Relaxed structures: GaAlP2

Films of GaAlP2 with (11-20) faces were cut to different thicknesses. Each has the bulk's composition, and bare surfaces. Indices refer to the conventional cell of the ordered crystal (R3m). On the cubic axes of the simpler crystal in which Al and Ga aren't told apart, (11-20) is of the type {110}. The in-plane lattice was held at the bulk's, and all atoms relaxed.

The (11-20) surface of GaAlP2 (R3m), 3.9 Å film, relaxed in PBE (VASP):
8
Lattice="6.7415 -0.0002 0 -2.2487 6.3581 0 0 0 14.9471" pbc="T T F"
P 3.551 2.258 6.316
P -0.954 5.44 6.306
Ga 3.202 0.113 7.196
Al 5.434 3.315 7.227
Al 6.559 0.136 7.72
Ga 2.077 3.292 7.751
P 0.171 2.26 8.641
P 2.426 5.437 8.631

The (11-20) surface of GaAlP2 (R3m), 5.8 Å film, relaxed in PBE (VASP):
12
Lattice="6.7415 -0.0002 0 -2.2487 6.3581 0 0 0 16.8942" pbc="T T F"
P 3.368 2.39 6.295
P -1.131 5.561 6.312
Ga 3.203 0.121 6.846
Al 5.448 3.296 6.87
P 0.148 2.266 8.447
Ga 2.435 3.057 8.447
P 2.407 5.463 8.447
Al -2.055 6.214 8.447
Ga 3.203 0.121 10.048
Al 5.448 3.296 10.025
P 3.368 2.39 10.6
P -1.131 5.561 10.582

The (11-20) surface of GaAlP2 (R3m), 7.8 Å film, relaxed in PBE (VASP):
16
Lattice="6.7415 -0.0002 0 -2.2487 6.3581 0 0 0 18.8413" pbc="T T F"
P 3.361 2.391 6.292
P -1.128 5.562 6.294
Ga 3.164 0.148 6.945
Al 5.395 3.334 6.975
Ga 2.353 3.107 8.336
Al -2.126 6.273 8.325
P 0.098 2.302 8.501
P 2.361 5.495 8.488
P -1.027 5.481 10.341
P 3.486 2.316 10.353
Al -1.002 3.094 10.516
Ga 1.229 6.286 10.505
Al 6.519 0.154 11.867
Ga 2.039 3.327 11.896
P -0.004 2.383 12.547
P 2.236 5.57 12.549
